Relaxed structures: Hf4TiC2N3

In Hf4TiC2N3, one Hf atom in 12 (site 2 of 4) was replaced by Zr, Ta or Bi. All runs used one cell of 30 atoms, in which the atoms and the lattice relaxed.

Zr substituting for Hf (site 2 of 4) in Hf4TiC2N3 (Cm), 1 in 12, relaxed in r2SCAN:
30
Lattice="-4.8183 -2.7828 -0.0006 -4.8174 2.7813 -0.0012 1.6034 -0.9257 -12.9979" pbc="T T T"
Hf -4.82 -0.925 -12.902
Hf -1.611 -0.925 -12.901
Hf -3.215 1.855 -12.902
N -6.426 0 -11.567
N -3.214 0.001 -11.566
N -0.002 0.001 -11.566
Ti -3.213 -1.855 -10.351
Ti -4.82 0.928 -10.351
Ti -1.607 0.928 -10.351
N -4.819 -0.927 -9.175
N -1.607 -0.927 -9.175
N -3.213 1.855 -9.175
Hf -6.426 0 -7.945
Hf -3.213 0 -7.944
Hf -0.001 0.001 -7.943
N -3.213 -1.855 -6.619
N -4.819 0.927 -6.62
N -1.607 0.928 -6.619
Hf -4.818 -0.927 -5.219
Hf -1.605 -0.928 -5.218
Hf -3.213 1.853 -5.219
C -4.819 -2.772 -3.967
C -6.434 -0.006 -3.967
C -3.203 -0.005 -3.967
Hf -3.213 -1.855 -2.569
Zr -4.819 0.927 -2.57
Hf -1.607 0.928 -2.569
C -8.021 -0.923 -1.186
C -4.818 -0.939 -1.186
C -1.616 -0.922 -1.185

Zr substituting for Hf (site 2 of 4) in Hf4TiC2N3 (Cm), 1 in 12, relaxed in PBEsol:
30
Lattice="-4.7871 -2.7646 -0.0004 -4.7865 2.7635 -0.0008 1.5938 -0.9202 -12.9104" pbc="T T T"
Hf -4.788 -0.92 -12.808
Hf -1.6 -0.919 -12.807
Hf -3.194 1.842 -12.808
N -6.384 0 -11.482
N -3.193 0.001 -11.481
N -0.002 0.001 -11.481
Ti -3.192 -1.843 -10.283
Ti -4.788 0.921 -10.284
Ti -1.596 0.922 -10.283
N -4.788 -0.921 -9.126
N -1.596 -0.921 -9.126
N -3.192 1.843 -9.126
Hf -6.384 0 -7.888
Hf -3.192 0 -7.888
Hf -0.001 0.001 -7.887
N -3.192 -1.843 -6.57
N -4.787 0.921 -6.571
N -1.596 0.922 -6.57
Hf -4.787 -0.92 -5.192
Hf -1.594 -0.922 -5.192
Hf -3.192 1.841 -5.192
C -4.788 -2.755 -3.932
C -6.391 -0.005 -3.933
C -3.184 -0.005 -3.932
Hf -3.192 -1.843 -2.551
Zr -4.788 0.921 -2.552
Hf -1.596 0.922 -2.551
C -7.97 -0.917 -1.181
C -4.787 -0.931 -1.18
C -1.604 -0.917 -1.18

Ta substituting for Hf (site 2 of 4) in Hf4TiC2N3 (Cm), 1 in 12, relaxed in r2SCAN:
30
Lattice="-4.7988 -2.77 0.0005 -4.7993 2.7709 0.0011 1.6019 -0.9249 -12.9399" pbc="T T T"
Hf -7.996 -0.92 -12.861
Hf -4.8 -0.927 -12.861
Hf -1.593 -0.927 -12.862
N -6.396 -0.001 -11.528
N -3.198 -0.001 -11.541
N 0.003 -0.001 -11.529
Ti -6.396 -1.846 -10.309
Ti -3.198 -1.849 -10.31
Ti -4.799 0.924 -10.306
N -4.797 -0.923 -9.134
N -1.599 -0.924 -9.134
N -3.199 1.846 -9.134
Hf -4.797 -2.77 -7.9
Hf -6.398 -0.001 -7.899
Hf -3.197 -0.001 -7.901
N -3.198 -1.847 -6.573
N -4.798 0.923 -6.562
N -1.599 0.923 -6.573
Hf -7.992 -0.92 -5.171
Hf -4.799 -0.93 -5.172
Hf -1.605 -0.92 -5.173
C -6.38 0.011 -3.904
C -3.216 0.01 -3.905
C 0.001 -0.021 -3.905
Hf -3.198 -1.847 -2.56
Ta -4.798 0.923 -2.563
Hf -1.599 0.923 -2.56
C -4.799 -0.901 -1.217
C -1.58 -0.935 -1.217
C -3.219 1.836 -1.217

Ta substituting for Hf (site 2 of 4) in Hf4TiC2N3 (Cm), 1 in 12, relaxed in PBEsol:
30
Lattice="-4.7685 -2.7529 0.0003 -4.7687 2.7532 0.0006 1.5908 -0.9184 -12.8584" pbc="T T T"
Hf -7.946 -0.913 -12.772
Hf -4.771 -0.921 -12.772
Hf -1.583 -0.921 -12.772
N -3.178 0 -11.459
N -6.357 -0.001 -11.448
N 0.002 -0.001 -11.449
Ti -6.357 -1.835 -10.249
Ti -3.178 -1.836 -10.25
Ti -4.769 0.918 -10.247
N -4.767 -0.917 -9.09
N -1.589 -0.918 -9.09
N -3.179 1.834 -9.09
Hf -4.767 -2.753 -7.847
Hf -6.358 -0.001 -7.847
Hf -3.178 -0.001 -7.849
N -3.179 -1.835 -6.529
N -4.767 0.917 -6.519
N -1.589 0.917 -6.529
Hf -7.942 -0.914 -5.151
Hf -4.769 -0.924 -5.151
Hf -1.595 -0.914 -5.151
C -6.339 0.011 -3.874
C -3.197 0.01 -3.875
C 0 -0.022 -3.875
Hf -3.178 -1.835 -2.543
Ta -4.768 0.917 -2.545
Hf -1.589 0.917 -2.543
C -4.768 -0.895 -1.212
C -1.57 -0.929 -1.212
C -3.199 1.824 -1.212

Bi substituting for Hf (site 2 of 4) in Hf4TiC2N3 (Cm), 1 in 12, relaxed in r2SCAN:
30
Lattice="-4.8516 -2.8011 0 -4.8516 2.8011 0 1.6171 -0.9337 -13.1168" pbc="T T T"
Hf -4.846 -0.93 -12.946
Hf -1.623 -0.93 -12.948
Hf -3.234 1.861 -12.946
N -3.235 0 -11.654
N -6.468 0.001 -11.644
N -0.001 -0.001 -11.644
Ti -3.231 -1.863 -10.435
Ti -4.852 0.934 -10.44
Ti -1.619 0.929 -10.435
N -4.847 -0.928 -9.252
N -1.62 -0.932 -9.252
N -3.237 1.861 -9.252
Hf -4.853 -2.798 -8.034
Hf -6.472 0 -8.034
Hf -3.231 -0.002 -8.024
N -3.235 -1.866 -6.714
N -4.851 0.933 -6.716
N -1.618 0.934 -6.714
Hf -4.852 -0.923 -5.328
Hf -1.607 -0.94 -5.326
Hf -3.244 1.862 -5.328
C -4.852 -2.726 -4.083
C -6.534 -0.038 -4.083
C -3.17 -0.037 -4.084
Hf -3.234 -1.867 -2.583
Bi -4.852 0.934 -2.562
Hf -1.617 0.934 -2.583
C -4.852 -1.024 -1.129
C -8.008 -0.888 -1.129
C -1.695 -0.889 -1.128

Bi substituting for Hf (site 2 of 4) in Hf4TiC2N3 (Cm), 1 in 12, relaxed in PBEsol:
30
Lattice="-4.8183 -2.7816 0 -4.8186 2.782 -0.0001 1.606 -0.9272 -13.0268" pbc="T T T"
Hf -4.812 -0.924 -12.85
Hf -1.613 -0.923 -12.852
Hf -3.212 1.848 -12.85
N -6.424 0.001 -11.556
N -3.213 0.001 -11.563
N 0 -0.001 -11.556
Ti -3.21 -1.855 -10.369
Ti -4.822 0.93 -10.373
Ti -1.604 0.926 -10.369
N -4.815 -0.922 -9.202
N -1.608 -0.926 -9.202
N -3.215 1.849 -9.202
Hf -4.819 -2.778 -7.971
Hf -6.428 -0.001 -7.971
Hf -3.209 -0.002 -7.965
N -3.213 -1.854 -6.664
N -4.818 0.927 -6.665
N -1.607 0.927 -6.664
Hf -4.819 -0.917 -5.303
Hf -1.597 -0.932 -5.302
Hf -3.221 1.85 -5.303
C -4.818 -2.708 -4.044
C -6.488 -0.036 -4.044
C -3.15 -0.036 -4.045
Hf -3.212 -1.854 -2.567
Bi -4.819 0.928 -2.553
Hf -1.606 0.927 -2.567
C -4.818 -1.013 -1.124
C -7.956 -0.884 -1.124
C -1.68 -0.884 -1.124
